Orthorhombic HfTiNi2Si2 from first principles

The starting structure is that of TiSi2 (Cmcm), with 1/2 of the Si replaced by Ni and 1/2 of the Ti replaced by Hf in one ordered arrangement.

Method
We optimised the atoms and lattice with plane-wave r2SCAN in VASP, keeping the symmetry. For comparison we relaxed it with PBEsol (Quantum ESPRESSO) and the machine-learned potential SevenNet-l3i5.

Computing times, on virtual CPUs of a shared Intel Xeon server
Method | k-points | One run
r2SCAN (VASP) | 11×10×11 | not given
r2SCAN (GPAW) | 11×10×11 | 9.4 min on 8 CPUs
PBEsol (Quantum ESPRESSO) | 11×10×11 | not given
MGGAC (VASP) | 11×10×11 | not given
SCAN (VASP) | 11×10×11 | not given
SevenNet-l3i5 | n/a | under 1 s on 1 CPU
PBEsol+DMFT (w2dynamics) | 10×10×10 | not given
One run is the wall time to compute the 6-atom cell from scratch, at fixed geometry with those k-points, plus any analysis of its bands, orbitals and charges, which differs between methods. DMFT's k-points and times are for primitive cells, which can have fewer atoms, and one run covers its bands and all the iterations of its loop.

The properties listed below are for a state with no moment on Ni. The density of states is a broadened average over interpolated bands, and can be 20% or more from the value at the Fermi level itself.

Structure
data_HfTiNi2Si2
_symmetry_space_group_name_H-M 'Amm2'
_symmetry_Int_Tables_number 38
_cell_length_a 3.614
_cell_length_b 3.512
_cell_length_c 13.64
_cell_angle_alpha 90
_cell_angle_beta 90
_cell_angle_gamma 90
loop_
_atom_site_label
_atom_site_fract_x
_atom_site_fract_y
_atom_site_fract_z
Si1 0.5 0 0.731
Si2 0 0 0.2293
Ti1 0.5 0 0.0821
Ni1 0.5 0 0.4626
Ni2 0 0 0.6009
Hf1 0 0 0.8941

Properties
Property | Method and value
Formation energy (eV/atom) | r2SCAN gives −0.316, PBEsol gives −0.385, SevenNet-l3i5 gives −0.477
Volume per atom (Å³) | r2SCAN gives 14.43, PBEsol gives 14.16, SevenNet-l3i5 gives 14.43
Bulk modulus (GPa) | SevenNet-l3i5 gives 167
Density of states at E_F (states/eV per atom) | r2SCAN gives 0.52, PBEsol gives 0.63

It has no band gap in r2SCAN, and the states at the Fermi level are mainly Ni d and Ti d. Dynamical mean-field theory (PBEsol+DMFT in w2dynamics; U = 8.5 eV and J = 0.93 eV on Ni d; U = 3.7 eV and J = 0.57 eV on Ti d) describes the paramagnet at 600 K. Such results depend on U and J. The paramagnet is a Fermi liquid. It has a mass enhancement of 1.2 and no large unscreened d moment.

Stability
At 0 K, SevenNet-l3i5 finds no imaginary vibration in a supercell of 48 atoms.